Tetragonal Ba2TlNbO6 from first principles

The starting structure is a calculated one from the Alexandria database (agm002365639).

Method
We optimised the atoms and lattice with plane-wave PBEsol in our DFT code, keeping the symmetry. For comparison we relaxed it with the hybrid HSE06 (our DFT code), the hybrid r2SCAN0+SOC (our DFT code) and the machine-learned potential SevenNet-0.

Computing times, on virtual CPUs of a shared AMD EPYC server
Method | k-points | One run
PBEsol (our DFT code) | 5×5×5 | 31 s on 1 CPU
r2SCAN (our DFT code) | 5×5×5 | 19 s on 1 CPU
HLE17 (VASP) | 5×5×5 | not given
HSE06 (our DFT code) | 3×3×3 | 48 s on 1 CPU
r2SCAN0+SOC (our DFT code) | 3×3×3 | 3.1 min on 2 CPUs
SevenNet-0 | n/a | under 1 s on 1 CPU
One run is the wall time to compute the 10-atom cell from scratch, at fixed geometry with those k-points, plus any analysis of its bands, orbitals and charges, which differs between methods. Semilocal runs correct the energies, forces and stresses of HSE06 (our DFT code) and r2SCAN0+SOC (our DFT code) for a coarse k-mesh, and a single run's time leaves them out.

The r2SCAN0+SOC k-mesh misses a band edge, which was reached by a step of 0.76 eV along the PBEsol bands. A static permittivity above about 25 can be sensitive to the pseudopotential for Ba. Programs then differ by 10 to 40%, and two that agree can share an error. r2SCAN0 is a global hybrid on r2SCAN. r2SCAN0 typically makes a semiconductor's gap 0.7 eV too wide. The HSE06 k-mesh is coarse, which can put its gap about 0.05 eV off.

Structure
The crystal is tetragonal (I4/m). Its primitive cell in extended XYZ format, in Å:
10
Lattice="-2.9478 2.9478 4.2327 2.9478 -2.9478 4.2327 2.9478 2.9478 -4.2327" pbc="T T T"
O 0 0 2.25
O 0 0 6.216
O 1.33 1.802 0
O 1.618 1.146 4.233
O 4.094 1.33 0
O -1.146 1.618 4.233
Nb 0 0 4.233
Ba 0 2.948 2.116
Ba 2.948 0 2.116
Tl 0 0 0

Properties
Property | PBEsol | HSE06 | r2SCAN0+SOC | SevenNet-0
Band gap (eV) | 2.15 | 3.65 | 4.94 | n/a
Formation energy (eV/atom) | −2.443 | −2.409 | n/a | n/a
Volume per atom (Å³) | 14.71 | 14.78 | 14.61 | 15.58
Mean static permittivity | 39.9 | n/a | n/a | n/a
Bulk modulus (GPa) | n/a | 143 | n/a | 117
Harmonic-mean electron mass (m_e) | 0.335 | 0.337 | n/a | n/a

In PBEsol the gap is indirect; the valence edge is mainly O p; the conduction edge is mainly Tl s and Nb d.

Stability
At 0 K, PBEsol finds almost no stiffness against one strain, though PBEsol in the program VASP finds no imaginary vibration at the zone centre.